Orthorhombic HfTaPt2Si2 from first principles

HfTaPt2Si2 was modelled from HfZrPt2Si2 (Pmc21; itself made from HfPtSi by substitution) by replacing Zr by Ta.

How was it computed?
PBEsol: plane-wave DFT (GPAW), gave the structure
MACE-MPA-0: machine-learned potential, relaxed for itself

Computing times, on virtual CPUs of a shared server
Method | k-points | One run
PBEsol (GPAW) | 8×4×5 | 3.4 min on 4 CPUs
MACE-MPA-0 | n/a | under 1 s on 1 CPU
One run is the wall time to compute the 12-atom cell from scratch, at fixed geometry with those k-points, plus any analysis of its bands, orbitals and charges, which differs between methods.

The density of states is a broadened average over interpolated bands, and can be 20% or more from the value at the Fermi level itself.

Where are the atoms?
The crystal is orthorhombic (Pmc21). Its primitive cell in fractional coordinates:
a, b, c = 3.849, 7.436, 6.448 Å; α, β, γ = 90°, 90°, 90°
Si 0.5 0.8815 0.2642
Si 0.5 0.1185 0.7642
Si 0 0.632 0.7382
Si 0 0.368 0.2382
Ta 0 0.0753 0.4721
Ta 0 0.9247 0.9721
Hf 0.5 0.5797 0.028
Hf 0.5 0.4203 0.528
Pt 0.5 0.8118 0.6472
Pt 0.5 0.1882 0.1472
Pt 0 0.3169 0.8503
Pt 0 0.6831 0.3503

What does the calculation predict?
Formation energy (eV/atom): PBEsol gives −0.949, MACE-MPA-0 gives −0.930
Volume per atom (Å³): PBEsol gives 15.38, MACE-MPA-0 gives 15.63
Bulk modulus (GPa): MACE-MPA-0 gives 236
Density of states within 0.4 eV of E_F (states/eV per atom): PBEsol gives 0.45

It has no band gap in PBEsol, and the states at the Fermi level are mainly Ta d and Pt d.

What is known of its stability?
At 0 K, MACE-MPA-0 finds no imaginary vibration in a supercell of 48 atoms.